Computed properties of CdIn7 (Fm-3m)

CdIn7 was derived from MgIn7 (Fm-3m) by replacing Mg by Cd.

We optimised the atoms and lattice with plane-wave r2SCAN in VASP, keeping the symmetry. We then ran the hybrid HSE06 (VASP) on the result. For comparison we relaxed it with PBEsol (VASP) and the machine-learned potential SevenNet-l3i5.

Computing times, on virtual CPUs of a shared Intel Xeon server
Method | k-points | One run
r2SCAN (VASP) | 7×7×7 | not given
r2SCAN (GPAW) | 7×7×7 | 10 min on 6 CPUs
PBEsol (VASP) | 7×7×7 | not given
LAK (VASP) | 7×7×7 | not given
HSE06 (VASP) | 6×6×6 | not given
SevenNet-l3i5 | n/a | under 1 s on 1 CPU
One run is the wall time to compute the 8-atom cell from scratch, at fixed geometry with those k-points, plus any analysis of its bands, orbitals and charges, which differs between methods. HSE06 (VASP) takes its exact exchange from every second k-point along each axis.

In a related crystal, the density of states at E_F still moved on a denser k-mesh. HSE06 tends to make a metal's bands too wide and its moments too large, so a GGA is often nearer to measurement. The density of states is a broadened average over interpolated bands, and can be 20% or more from the value at the Fermi level itself.

The crystal is cubic (Fm-3m). Its primitive cell in POSCAR format:
CdIn7
1.0
0 4.69 4.69
4.69 0 4.69
4.69 4.69 0
Cd In
1 7
Direct
0 0 0
0.5 0.5 0.5
0.5 0 0
0.5 0 0.5
0 0.5 0.5
0 0.5 0
0.5 0.5 0
0 0 0.5

At 0 K, SevenNet-l3i5 finds it unstable, with imaginary vibration at the zone centre (down to 31i cm⁻¹).

Method | Formation energy (eV/atom) | Volume per atom (Å³) | Density of states at E_F (states/eV per atom)
r2SCAN | 0.013 | 25.79 | 0.34
HSE06 | n/a | n/a | 0.44
PBEsol | 0.011 | 25.04 | 0.36
SevenNet-l3i5 | 0.014 | 27.28 | n/a

It has no band gap in r2SCAN, and the states at the Fermi level are mainly In p and In s. It has none in HSE06 either. r2SCAN-L in the program VASP has no result, as it failed a test of convergence.